Relaxed structures: Si

Hydrostatic pressure was applied to Si. The atoms and the lattice relaxed at each pressure.

Si (P63/mmc), relaxed in revPBE (GPAW):
{"group": "P6_3/mmc", "cell": {"a": 3.873, "c": 6.395}, "sites": [["Si", "4f", "1/3", "2/3", 0.0629]]}

Si (P63/mmc), at 2 GPa, relaxed in PBEsol (VASP):
{"group": "P6_3/mmc", "cell": {"a": 3.8, "c": 6.283}, "sites": [["Si", "4f", "1/3", "2/3", 0.063]]}

Si (P63/mmc), at 2 GPa, relaxed in revPBE (GPAW):
{"group": "P6_3/mmc", "cell": {"a": 3.844, "c": 6.349}, "sites": [["Si", "4f", "1/3", "2/3", 0.0629]]}

Si (P63/mmc), at 4 GPa, relaxed in PBEsol (VASP):
{"group": "P6_3/mmc", "cell": {"a": 3.776, "c": 6.245}, "sites": [["Si", "4f", "1/3", "2/3", 0.0631]]}

Si (P63/mmc), at 4 GPa, relaxed in revPBE (GPAW):
{"group": "P6_3/mmc", "cell": {"a": 3.817, "c": 6.308}, "sites": [["Si", "4f", "1/3", "2/3", 0.063]]}

Si (P63/mmc), at 8 GPa, relaxed in PBEsol (VASP):
{"group": "P6_3/mmc", "cell": {"a": 3.732, "c": 6.179}, "sites": [["Si", "4f", "1/3", "2/3", 0.0633]]}

Si (P63/mmc), at 8 GPa, relaxed in revPBE (GPAW):
{"group": "P6_3/mmc", "cell": {"a": 3.77, "c": 6.236}, "sites": [["Si", "4f", "1/3", "2/3", 0.0631]]}
